Relaxed structures: SnPt3S4Se4

One point defect at a time was put into SnPt3S4Se4: Se vacancy (site 4 of 4); Pt vacancy (next to 3 S and 3 Se); S-on-Pt antisite (next to 3 S and 3 Se). The perfect cell has 36 atoms. Its lattice was held, and the atoms relaxed.

A neutral Se vacancy (site 4 of 4) in SnPt3S4Se4 (Cm), 36-atom cell, relaxed in rVV10:
35
Lattice="-6.1031 -5.6255 -0.0686 -6.1031 5.6255 -0.0686 5.5411 0 -11.6176" pbc="T T T"
Se -2.408 -3.755 -11.414
Se -2.369 0 -11.407
Se -2.408 3.755 -11.414
Se -0.408 -1.93 -9.303
Se -0.408 1.93 -9.303
Pt -2.106 -3.8 -8.9
Pt -2.106 3.8 -8.9
Pt -2.039 0 -8.837
S -3.585 -1.864 -8.453
S -3.585 1.864 -8.453
S 2.48 0 -8.419
Se -1.322 -3.799 -6.496
Se -1.322 3.799 -6.496
Se -1.295 0 -6.388
Sn -9.345 0 -5.925
Sn -3.183 -1.889 -5.824
Sn -3.183 1.889 -5.824
S -4.931 0 -5.285
S -4.968 -3.741 -5.248
S -4.968 3.741 -5.248
Se -9.046 0 -3.126
Se -2.955 -1.888 -3.049
Se -2.955 1.888 -3.049
Pt -4.678 -3.763 -2.854
Pt -4.667 0 -2.887
Pt -4.678 3.763 -2.854
S -6.27 -1.876 -2.62
S -6.27 1.876 -2.62
S -0.156 0 -2.498
S -4.642 0 -0.466
S -4.683 -3.784 -0.407
S -4.683 3.784 -0.407
Pt -6.221 -1.883 -0.182
Pt -6.221 1.883 -0.182
Pt -0.198 0 -0.066

A neutral Pt vacancy (next to 3 S and 3 Se) in SnPt3S4Se4 (Cm), 36-atom cell, relaxed in rVV10 (doubtful: the cell, or its vacuum, may be too small for this result):
35
Lattice="-6.1031 -5.6255 -0.0686 -6.1031 5.6255 -0.0686 5.5411 0 -11.6176" pbc="T T T"
Se -2.766 -3.485 -11.609
Se -2.418 0.203 -11.433
Se -2.145 3.977 -11.357
Se -6.853 -0.077 -9.901
Se -0.589 -1.916 -9.353
Se -0.47 1.865 -9.17
Pt -2.32 -3.765 -9.026
Pt -2.168 -0.005 -8.834
Pt -2.199 3.707 -8.808
S -3.74 -1.868 -8.421
S 2.299 -0.066 -8.376
S -3.726 1.845 -8.379
Se -1.385 -3.833 -6.647
Se -1.379 -0.05 -6.412
Se -1.412 3.747 -6.403
Sn -9.409 -0.016 -5.891
Sn -3.243 -1.928 -5.804
Sn -3.275 1.848 -5.794
S -4.997 -3.78 -5.197
S -4.998 -0.022 -5.212
S -5.014 3.733 -5.099
Se -2.894 -1.882 -3.062
Se -8.975 0.042 -3.108
Se -2.8 1.78 -3.102
Pt -4.631 -3.747 -2.797
Pt -4.617 -0.016 -2.841
Pt -4.473 3.714 -2.774
S -6.248 -1.858 -2.643
S -6.123 1.917 -2.505
S 0.013 -0.074 -2.358
S -4.55 -3.467 -0.395
S -4.648 -0.053 -0.403
S -4.125 3.493 -0.298
Pt -6.327 -1.78 -0.228
Pt -6.051 1.919 -0.074

A neutral S-on-Pt antisite (next to 3 S and 3 Se) in SnPt3S4Se4 (Cm), 36-atom cell, relaxed in rVV10:
36
Lattice="-6.1031 -5.6255 -0.0686 -6.1031 5.6255 -0.0686 5.5411 0 -11.6176" pbc="T T T"
Se -2.401 -3.738 -11.463
Se -2.401 3.738 -11.463
Se -2.391 0 -11.432
Se -0.428 -1.866 -9.288
Se -6.474 0 -9.282
Se -0.428 1.866 -9.288
Pt -2.08 -3.754 -8.87
Pt -2.097 0 -8.855
Pt -2.08 3.754 -8.87
S -3.651 -1.889 -8.472
S -3.651 1.889 -8.472
S 2.466 0 -8.389
Se -1.369 -3.747 -6.429
Se -1.388 0 -6.405
Se -1.369 3.747 -6.429
Sn -3.281 -1.884 -5.853
Sn -9.366 0 -5.903
Sn -3.281 1.884 -5.853
S -5.017 0 -5.271
S -5.01 -3.767 -5.234
S -5.01 3.767 -5.234
Se -2.94 -1.867 -3.093
Se -9.032 0 -3.125
Se -2.94 1.867 -3.093
Pt -4.669 0 -2.891
Pt -4.645 -3.743 -2.847
Pt -4.645 3.743 -2.847
S -6.253 -1.879 -2.614
S -0.145 0 -2.553
S -6.253 1.879 -2.614
S -4.634 0 -0.462
S -4.484 -3.606 -0.425
S -4.484 3.606 -0.425
Pt -6.189 -1.862 -0.181
Pt -6.189 1.862 -0.181
S -0.073 0 -0.051
